Relaxed structures: In5AlAs6

One point defect at a time was put into In5AlAs6: In vacancy (site 1 of 3); In vacancy (site 3 of 3); Al interstitial. The perfect cell has 36 atoms. Its lattice was held, and the atoms relaxed.

A neutral In vacancy (site 1 of 3) in In5AlAs6 (P-1), 36-atom cell, relaxed in r2SCAN:
35
Lattice="-1.8373 -3.9574 7.7632 -8.673 5.9362 0.0129 -8.673 -5.9361 0.0129" pbc="T T T"
As -14.728 -1.999 0.497
As -6.032 -3.665 0.817
In -12.031 -1.923 1.23
In -2.986 0.034 1.298
In -11.913 2.043 1.267
As -8.978 -1.95 1.74
As -8.968 1.888 1.653
As -8.951 -5.884 1.756
As -6.605 -1.378 1.875
In -15.024 0.076 2.641
In -6.389 2.034 2.552
As -12.338 -3.948 3.137
As -3.462 -1.94 3.232
As -12.285 0.019 3.195
In -9.559 -7.851 3.878
In -9.509 -3.892 3.876
In -9.563 0.11 3.857
As -6.755 -0.214 4.197
As -15.596 -2.004 4.525
As -6.849 -4.009 4.782
In -12.744 -5.918 5.141
In -4.101 -3.879 5.15
In -12.729 -1.928 5.159
As -10.066 -1.931 5.978
As -10.093 2.027 6
As -10.074 -5.778 6.072
In -7.236 -1.858 6.336
In -16.041 -3.945 6.429
In -7.271 -5.992 6.47
As -13.312 -3.918 7.072
As -4.451 -1.906 7.165
As -13.136 0.054 7.167
Al -10.832 -3.877 7.607
Al -10.518 0.037 7.742
Al -10.517 -7.86 7.763

A neutral In vacancy (site 1 of 3) in In5AlAs6 (P-1), 36-atom cell, relaxed in PBEsol:
35
Lattice="-1.8296 -3.9332 7.7356 -8.6326 5.9003 0.0141 -8.6322 -5.8998 0.0138" pbc="T T T"
As -14.675 -1.963 0.521
As -6.019 -3.767 0.737
In -11.942 -1.915 1.238
In -11.857 1.997 1.246
In -3.044 0.027 1.282
As -8.95 -5.828 1.75
As -8.815 -1.872 1.722
As -8.969 1.959 1.673
As -6.347 -1.454 1.952
In -6.371 2.011 2.535
In -14.959 0.058 2.628
As -12.27 -3.91 3.139
As -3.627 -1.93 3.164
As -12.196 0.022 3.198
In -9.487 -3.839 3.84
In -0.94 -1.914 3.812
In -9.501 0.081 3.841
As -6.744 -0.143 4.247
As -15.503 -1.959 4.514
As -6.834 -3.944 4.706
In -12.691 -5.883 5.129
In -4.095 -3.868 5.124
In -12.707 -1.926 5.145
As -10.027 -5.776 6.028
As -10.025 -1.931 5.994
As -10.068 2.034 5.958
In -15.944 -3.939 6.373
In -7.196 -1.857 6.361
In -7.257 -5.896 6.468
As -13.209 -3.922 7.068
As -4.419 -1.907 7.145
As -13.094 0.047 7.13
Al -10.736 -3.868 7.636
Al -10.436 -7.805 7.732
Al -10.474 0.058 7.719

A neutral In vacancy (site 3 of 3) in In5AlAs6 (P-1), 36-atom cell, relaxed in r2SCAN:
35
Lattice="-1.8373 -3.9574 7.7632 -8.673 5.9362 0.0129 -8.673 -5.9361 0.0129" pbc="T T T"
Al -8.715 -3.99 0.042
Al -8.713 3.989 0.073
As -6.023 -3.838 0.538
Al -8.972 -0.043 0.567
As -14.683 -1.775 0.655
In -11.974 -2.031 1.273
In -3.033 -0.003 1.321
In -11.952 1.971 1.27
As -9.061 -5.962 1.84
As -8.977 -2.123 1.878
As -9.173 2.144 1.881
In -6.407 2 2.377
In -15.044 0.017 2.557
In -6.428 -2.069 2.719
As -3.763 -1.964 3.126
As -12.298 -3.976 3.237
As -12.068 -0.102 3.349
In -18.224 -1.998 3.925
In -9.609 -4.02 4.012
In -9.456 -0.04 4.083
As -6.759 0.136 4.287
As -6.8 -4.132 4.427
As -15.458 -2.034 4.56
In -12.809 -5.988 5.235
In -4.115 -3.968 5.194
In -12.753 -2.025 5.264
As -10.113 -6.183 5.859
As -9.806 -2.007 6.119
As -10.152 1.915 6.07
In -16.047 -3.927 6.4
In -7.308 -5.857 6.468
As -13.189 0.01 7.148
As -13.023 -3.985 7.231
As -4.385 -1.998 7.213
As -8.494 -3.419 7.643

A neutral In vacancy (site 3 of 3) in In5AlAs6 (P-1), 36-atom cell, relaxed in PBEsol:
35
Lattice="-1.8296 -3.9332 7.7356 -8.6326 5.9003 0.0141 -8.6322 -5.8998 0.0138" pbc="T T T"
Al -8.65 -4.017 0.101
Al -8.659 3.896 0.108
Al -8.811 -0.178 0.253
As -6 -3.781 0.545
As -14.637 -1.79 0.644
In -11.882 -1.988 1.282
In -3.102 0.026 1.294
In -11.882 1.96 1.285
As -9.117 1.972 1.847
As -9.053 -5.973 1.864
As -9.031 -2.096 1.883
In -6.383 1.988 2.416
In -14.964 0.039 2.541
In -6.408 -1.998 2.617
As -3.701 -1.943 3.133
As -12.258 -3.917 3.251
As -12.089 -0.043 3.323
In -9.571 3.878 3.943
In -9.57 -4.004 4.038
In -9.439 -0.069 3.999
As -6.733 0.104 4.295
As -6.784 -4.042 4.398
As -15.467 -1.982 4.531
In -12.762 -5.941 5.199
In -4.098 -3.916 5.18
In -12.753 -1.985 5.216
As -10.116 -6.029 6.017
As -10.077 1.897 6.077
As -9.711 -2.028 6.174
In -7.248 -5.8 6.424
In -15.909 -3.919 6.382
As -13.085 0 7.123
As -13.031 -3.93 7.175
As -4.338 -1.975 7.181
As -8.231 -3.37 7.673

A neutral Al interstitial in In5AlAs6 (P-1), 36-atom cell, relaxed in r2SCAN:
37
Lattice="-1.8373 -3.9574 7.7632 -8.673 5.9362 0.0129 -8.673 -5.9361 0.0129" pbc="T T T"
Al -8.788 -3.933 0.035
Al -8.795 3.928 0.017
As -6.188 -3.916 0.643
As -14.88 -2.036 0.606
As -5.924 -0.038 0.635
In -12.226 -2.208 1.229
In -12.205 2.237 1.231
In -3.143 -0.021 1.297
Al -10.418 0.016 1.615
As -9.092 -5.935 1.794
As -9.082 -2.017 1.801
As -9.104 2.054 1.834
In -6.455 -1.926 2.648
In -15.11 -0.039 2.578
In -6.462 1.911 2.6
As -12.332 -0.028 3.228
As -12.378 -4.002 3.269
As -3.663 -1.929 3.271
In -9.639 -4.015 3.879
In -9.605 3.898 3.886
In -9.544 -0.014 4.343
As -6.889 -3.98 4.509
As -15.538 -2.008 4.561
As -6.844 0.009 4.624
In -4.156 -3.941 5.132
In -12.786 -2.022 5.202
In -12.776 -5.928 5.284
As -10.112 -6.008 5.946
As -10.154 -2.082 6.045
As -10.181 1.996 6.063
In -7.305 -5.966 6.44
In -7.307 -2.034 6.476
In -16.073 -3.924 6.573
As -13.144 0.01 7.097
As -13.345 -3.959 7.179
As -4.476 -2.009 7.153
Al -10.116 -4.118 7.592

A neutral Al interstitial in In5AlAs6 (P-1), 36-atom cell, relaxed in PBEsol:
37
Lattice="-1.8296 -3.9332 7.7356 -8.6326 5.9003 0.0141 -8.6322 -5.8998 0.0138" pbc="T T T"
Al -8.751 -3.908 0.038
As -6.183 -3.89 0.644
As -14.833 -2.03 0.594
As -5.883 -0.046 0.637
In -12.176 -2.187 1.216
In -12.15 2.226 1.223
In -3.131 -0.02 1.288
Al -10.386 0.014 1.638
As -9.042 -5.911 1.783
As -9.036 -2.019 1.808
As -9.049 2.046 1.803
In -6.417 -1.911 2.648
In -15.03 -0.046 2.567
In -6.426 1.892 2.587
As -12.305 -0.026 3.233
As -12.317 -3.98 3.256
As -3.644 -1.905 3.264
In -9.597 -3.986 3.876
In -9.552 3.875 3.87
In -9.487 -0.014 4.327
As -6.865 -3.963 4.487
As -15.454 -2.014 4.54
As -6.787 0.017 4.622
In -4.141 -3.911 5.1
In -12.722 -2.007 5.176
In -12.703 -5.887 5.268
As -10.056 -5.98 5.933
As -10.111 -2.063 6.045
As -10.141 2.002 6.047
In -7.264 -5.936 6.417
In -7.271 -2.03 6.451
In -15.996 -3.898 6.554
As -13.272 -3.926 7.148
As -4.454 -2.002 7.119
As -13.091 0.021 7.056
Al -10.099 -4.09 7.602
Al -10.591 -0.018 7.734
